Relaxed structures: Ir6CoNi

One point defect at a time was put into Ir6CoNi: Ir vacancy (next to 1 Co, 8 Ir and 3 Ni); Ir vacancy (next to 3 Co, 8 Ir and 1 Ni). The perfect cell has 32 atoms. Its lattice was held, and the atoms relaxed.

Ir6CoNi (C2/m), spin-polarized, relaxed in r2SCAN:
{"group": "C2/m", "cell": {"a": 8.433, "b": 3.778, "c": 7.564, "beta": 116.62}, "sites": [["Co", "2a", 0, 0, 0], ["Ir", "4i", 0.0001, 0.5, 0.2508], ["Ir", "4i", 0.2487, 0.5, 0.1236], ["Ir", "4i", 0.2494, 0, 0.3741], ["Ni", "2c", 0, 0, 0.5]]}

A neutral Ir vacancy (next to 1 Co, 8 Ir and 3 Ni) in Ir6CoNi (C2/m), 32-atom cell, spin-polarized, relaxed in r2SCAN:
31
Lattice="0 7.5553 0 3.3743 3.7777 -6.7698 -8.4331 0 0.0186" pbc="T T T"
Co -5.061 3.778 -6.696
Co -0.828 5.673 -6.749
Co -0.828 9.438 -6.749
Ir 0.833 3.778 -5.909
Ir -3.385 5.635 -5.907
Ir 0.865 7.555 -5.931
Ir -3.385 9.476 -5.907
Ir -1.702 3.778 -5.076
Ir -1.693 7.555 -5.062
Ir -5.88 5.664 -5.031
Ir -5.88 9.447 -5.031
Ir -0.007 5.67 -4.231
Ir -4.209 7.555 -4.221
Ir -0.007 9.441 -4.231
Ni -2.567 1.93 -3.394
Ni -6.702 3.778 -3.38
Ni -2.567 5.625 -3.394
Ni 1.686 7.555 -3.392
Ir -5.051 1.921 -2.534
Ir -0.868 3.778 -2.543
Ir -5.051 5.634 -2.534
Ir -0.834 7.555 -2.52
Ir 0.834 1.893 -1.709
Ir -3.378 3.778 -1.707
Ir 0.834 5.662 -1.709
Ir -3.364 7.555 -1.686
Ir -1.68 1.883 -0.83
Ir -5.904 3.778 -0.814
Ir -1.68 5.672 -0.83
Ir -5.894 7.555 -0.841
Co 0.002 3.778 -0.019

A neutral Ir vacancy (next to 1 Co, 8 Ir and 3 Ni) in Ir6CoNi (C2/m), 32-atom cell, spin-polarized, relaxed in PBEsol:
31
Lattice="0 7.486 0 3.345 3.743 -6.7058 -8.4112 0 -0.0071" pbc="T T T"
Co -5.079 3.743 -6.683
Co -0.841 5.628 -6.696
Co -0.841 9.344 -6.696
Ir 0.83 3.743 -5.862
Ir -3.39 5.567 -5.86
Ir 0.842 7.486 -5.875
Ir -3.39 9.405 -5.86
Ir -1.692 3.743 -5.055
Ir -5.865 5.604 -5.034
Ir -1.69 7.486 -5.041
Ir -5.865 9.368 -5.034
Ir -0.015 5.614 -4.192
Ir -4.206 7.486 -4.199
Ir -0.015 9.358 -4.192
Ni -2.569 1.911 -3.374
Ni -6.709 3.743 -3.375
Ni -2.569 5.575 -3.374
Ni -6.731 7.486 -3.371
Ir -5.052 1.914 -2.541
Ir -0.872 3.743 -2.519
Ir -5.052 5.572 -2.541
Ir -0.843 7.486 -2.51
Ir 0.817 1.874 -1.661
Ir -3.392 3.743 -1.683
Ir 0.817 5.612 -1.661
Ir -3.381 7.486 -1.665
Ir -5.884 7.486 -0.854
Ir -1.687 1.867 -0.838
Ir -5.9 3.743 -0.83
Ir -1.687 5.619 -0.838
Co -0.001 3.743 -0.005

A neutral Ir vacancy (next to 3 Co, 8 Ir and 1 Ni) in Ir6CoNi (C2/m), 32-atom cell, spin-polarized, relaxed in r2SCAN:
31
Lattice="0 7.5553 0 3.3743 3.7777 -6.7698 -8.4331 0 0.0186" pbc="T T T"
Ir 0.827 3.778 -5.934
Ir -3.365 5.703 -5.928
Ir 0.826 7.555 -5.938
Ir -3.365 9.407 -5.928
Ir -1.686 3.778 -5.059
Ir 2.524 5.667 -5.076
Ir -1.707 7.555 -5.075
Ir 2.524 9.444 -5.076
Ir -4.223 3.778 -4.235
Ir 0.005 5.658 -4.234
Ir -4.231 7.555 -4.215
Ir 0.005 9.453 -4.234
Ni -2.514 5.676 -3.368
Ni -6.741 7.555 -3.369
Ni -2.514 9.435 -3.368
Ni -6.747 3.778 -3.319
Ir -5.065 1.928 -2.506
Ir -0.843 3.778 -2.513
Ir -5.065 5.627 -2.506
Ir -0.807 7.555 -2.533
Ir -7.56 1.901 -1.672
Ir -3.393 3.778 -1.694
Ir -7.56 5.654 -1.672
Ir -3.364 7.555 -1.683
Ir -1.68 1.886 -0.831
Ir -1.68 5.67 -0.831
Ir -5.892 7.555 -0.821
Co -4.257 1.936 -0.01
Co -8.402 3.778 0.008
Co -4.257 5.619 -0.01
Co -0.01 7.555 -0.004

A neutral Ir vacancy (next to 3 Co, 8 Ir and 1 Ni) in Ir6CoNi (C2/m), 32-atom cell, spin-polarized, relaxed in PBEsol:
31
Lattice="0 7.486 0 3.345 3.743 -6.7058 -8.4112 0 -0.0071" pbc="T T T"
Ir 0.821 3.743 -5.879
Ir -3.365 5.67 -5.9
Ir 0.811 7.486 -5.879
Ir -3.365 9.302 -5.9
Ir 2.518 5.613 -5.051
Ir -1.695 7.486 -5.094
Ir 2.518 9.359 -5.051
Ir -1.685 3.743 -5.045
Ir -4.207 3.743 -4.208
Ir -0.01 5.604 -4.198
Ir -4.221 7.486 -4.186
Ir -0.01 9.368 -4.198
Ni -2.519 5.628 -3.352
Ni -6.735 7.486 -3.361
Ni -2.519 9.344 -3.352
Ni -6.747 3.743 -3.302
Ir -5.07 1.924 -2.492
Ir -0.855 3.743 -2.496
Ir -5.07 5.562 -2.492
Ir -0.828 7.486 -2.523
Ir -7.561 1.883 -1.66
Ir -3.417 3.743 -1.654
Ir -7.561 5.603 -1.66
Ir -3.386 7.486 -1.665
Ir -1.686 1.868 -0.835
Ir -1.686 5.618 -0.835
Ir -5.89 7.486 -0.835
Co -4.22 1.888 -0.012
Co -8.401 3.743 -0.019
Co -4.22 5.598 -0.012
Co -0.004 7.486 -0.016
